Computed properties of InGaSb2 (Cmmm)

The starting structure is that of InSb (Pm-3m), with 1/2 of the In replaced by Ga in one ordered arrangement.

How was it computed?
The geometry is from PBEsol (VASP, 520 eV cutoff) under symmetry constraints. Values from r2SCAN (VASP) follow a separate relaxation.

Computing times, on virtual CPUs of a shared AMD EPYC server
Method | k-points | One run
PBEsol (VASP) | 6×6×9 | 3.2 min on 2 CPUs
mBEEF (VASP) | 6×6×9 | 5.2 min on 4 CPUs
r2SCAN (VASP) | 6×6×9 | 3.8 min on 8 CPUs
HSE06 (VASP) | 6×6×10 | 2 h on 16 CPUs
One run is the wall time to compute the 8-atom cell from scratch, at fixed geometry with those k-points, plus any analysis of its bands, orbitals and charges, which differs between methods. HSE06 (VASP) takes its exact exchange from every second k-point along each axis.

A machine-learned potential finds that this structure, once disturbed, distorts and gains at least 104 meV per atom. The density of states is a broadened average over interpolated bands, and can be 20% or more from the value at the Fermi level itself.

Where are the atoms?
The crystal is orthorhombic (Cmmm). Its primitive cell in extended XYZ format, in Å:
8
Lattice="3.3658 -7.5846 0 3.3658 7.5846 0 0 0 3.8118" pbc="T T T"
Ga 3.366 1.985 0
Ga 3.366 -1.985 0
In 3.366 -5.751 0
In 3.366 5.751 0
Sb 4.89 0 1.906
Sb 1.842 0 1.906
Sb 1.683 -3.792 1.906
Sb 1.683 3.792 1.906

What does the calculation predict?
Property | PBEsol | r2SCAN
Formation energy (eV/atom) | 0.093 | 0.194
Volume per atom (Å³) | 24.33 | 25.41
Density of states at E_F (states/eV per atom) | 0.51 | 0.48

It has no band gap in PBEsol. It has none in HSE06 either. The machine-learned potential MACE-MPA-0 has no result, as it relaxes the parent to another structure.

What is known of its stability?
In PBEsol it is unstable against its elements.